Cs2Zn2AsP (P-6m2)

Cs2Zn2AsP was derived from CsZnAs (P63/mmc) by making a 1 + 1 superlattice of As and P (0001) planes (on the ordered crystal's own axes).

VASP relaxed the cell in PBEsol, with PBE PAW potentials (P, Zn, As, Cs_sv), a 450 eV cutoff, Gaussian smearing of 0.02 eV. That geometry also served for the hybrid HSE06 (VASP). A copy was also relaxed with the machine-learned potential PET-OMAD-S and r2SCAN (GPAW).

Computing times, on virtual CPUs of a shared Intel Xeon server
Method | k-points | One run
PBEsol (VASP) | 7×7×2 | not given
r2SCAN (GPAW) | 7×7×2 | 1.9 min on 2 CPUs
SCAN+rVV10 (VASP) | 7×7×2 | not given
r2SCANh (VASP) | 4×4×1 | not given
HSE06 (VASP) | 4×4×1 | not given
PET-OMAD-S | n/a | under 1 s on 1 CPU
One run is the wall time to compute the 6-atom cell from scratch, at fixed geometry with those k-points, plus any analysis of its bands, orbitals and charges, which differs between methods.

The formation energy's elemental references include orthorhombic P.

Hexagonal, P-6m2 (No. 187), with a = 4.154 Å, c = 11.506 Å
Zn 1e (2/3, 1/3, 0), 1d (1/3, 2/3, 1/2)
P 1f (2/3, 1/3, 1/2)
As 1c (1/3, 2/3, 0)
Cs 2g (0, 0, 0.2529)

At 0 K, PBEsol finds no imaginary vibration at the zone centre.

Band gap (eV): PBEsol gives 0.30, HSE06 gives 1.00, r2SCAN gives 0.60
Formation energy (eV/atom): PBEsol gives −0.403, PET-OMAD-S gives −0.412, r2SCAN gives −0.549
Volume per atom (Å³): PBEsol gives 28.66, PET-OMAD-S gives 28.63, r2SCAN gives 29.46
Bulk modulus (GPa): PBEsol gives 36, PET-OMAD-S gives 33, r2SCAN gives 36
Harmonic-mean electron mass (m_e): PBEsol gives 0.326, r2SCAN gives 0.369
Harmonic-mean hole mass (m_e): PBEsol gives 0.13, r2SCAN gives 0.17
Shear modulus (GPa): PBEsol gives 24, PET-OMAD-S gives 24, r2SCAN gives 25
Debye temperature from elasticity (K): PBEsol gives 240, PET-OMAD-S gives 238, r2SCAN gives 245

In PBEsol the gap is indirect; the valence edge is mainly As p; the conduction edge is mainly Cs d and Zn p.